Relaxed structures: In3GaTeSe3

A uniaxial stress strained In3GaTeSe3 along [0001]. Positive strain is tensile. Indices refer to the conventional cell of the ordered crystal (P3m1). The atoms and the rest of the lattice relaxed, so that the only stress is the imposed one.

In3GaTeSe3 (P3m1), -2% uniaxial strain along [0001], relaxed in PBE+D3(BJ) (VASP):
{"group": "P3m1", "cell": {"a": 4.058, "c": 16.401}, "sites": [["Ga", "1a", 0, 0, 0.1733], ["In", "1a", 0, 0, 0.3324], ["In", "1b", "1/3", "2/3", 0.6624], ["In", "1b", "1/3", "2/3", 0.832], ["Se", "1a", 0, 0, 0.5856], ["Se", "1a", 0, 0, 0.9098], ["Se", "1b", "1/3", "2/3", 0.4096], ["Te", "1b", "1/3", "2/3", 0.095]]}

In3GaTeSe3 (P3m1), -1% uniaxial strain along [0001], relaxed in PBE+D3(BJ) (VASP):
{"group": "P3m1", "cell": {"a": 4.051, "c": 16.569}, "sites": [["Ga", "1a", 0, 0, 0.1739], ["In", "1a", 0, 0, 0.3317], ["In", "1b", "1/3", "2/3", 0.6631], ["In", "1b", "1/3", "2/3", 0.8314], ["Se", "1a", 0, 0, 0.5865], ["Se", "1a", 0, 0, 0.9089], ["Se", "1b", "1/3", "2/3", 0.4086], ["Te", "1b", "1/3", "2/3", 0.0959]]}

In3GaTeSe3 (P3m1), +1% uniaxial strain along [0001], relaxed in PBE+D3(BJ) (VASP):
{"group": "P3m1", "cell": {"a": 4.04, "c": 16.903}, "sites": [["Ga", "1a", 0, 0, 0.1751], ["In", "1a", 0, 0, 0.3304], ["In", "1b", "1/3", "2/3", 0.6645], ["In", "1b", "1/3", "2/3", 0.8302], ["Se", "1a", 0, 0, 0.5886], ["Se", "1a", 0, 0, 0.9068], ["Se", "1b", "1/3", "2/3", 0.4065], ["Te", "1b", "1/3", "2/3", 0.0979]]}

In3GaTeSe3 (P3m1), +2% uniaxial strain along [0001], relaxed in PBE+D3(BJ) (VASP):
{"group": "P3m1", "cell": {"a": 4.036, "c": 17.071}, "sites": [["Ga", "1a", 0, 0, 0.1755], ["In", "1a", 0, 0, 0.3295], ["In", "1b", "1/3", "2/3", 0.6654], ["In", "1b", "1/3", "2/3", 0.8297], ["Se", "1a", 0, 0, 0.59], ["Se", "1a", 0, 0, 0.9058], ["Se", "1b", "1/3", "2/3", 0.4052], ["Te", "1b", "1/3", "2/3", 0.0988]]}

In3GaTeSe3 (P3m1), +2% uniaxial strain along [0001], other dimensions held, relaxed in PBE+D3(BJ) (VASP):
{"group": "P3m1", "cell": {"a": 4.045, "c": 17.071}, "sites": [["Ga", "1a", 0, 0, 0.1755], ["In", "1a", 0, 0, 0.3296], ["In", "1b", "1/3", "2/3", 0.6654], ["In", "1b", "1/3", "2/3", 0.8297], ["Se", "1a", 0, 0, 0.5902], ["Se", "1a", 0, 0, 0.9056], ["Se", "1b", "1/3", "2/3", 0.405], ["Te", "1b", "1/3", "2/3", 0.099]]}
